Relaxed structures: TiSi

Hydrostatic pressure was applied to TiSi. The atoms and the lattice relaxed at each pressure.

TiSi (Cmmm), at 2.5 GPa, relaxed in PBEsol (VASP):
{"group": "Cmmm", "cell": {"a": 3.614, "b": 4.065, "c": 3.773}, "sites": [["Si", "2d", 0, 0, 0.5], ["Ti", "2b", 0, 0.5, 0]]}

TiSi (Cmmm), at 5 GPa, relaxed in PBEsol (VASP):
{"group": "Cmmm", "cell": {"a": 3.598, "b": 4.032, "c": 3.761}, "sites": [["Si", "2d", 0, 0, 0.5], ["Ti", "2b", 0, 0.5, 0]]}

TiSi (Cmmm), at 7.5 GPa, relaxed in PBEsol (VASP):
{"group": "Cmmm", "cell": {"a": 3.584, "b": 3.999, "c": 3.75}, "sites": [["Si", "2d", 0, 0, 0.5], ["Ti", "2b", 0, 0.5, 0]]}
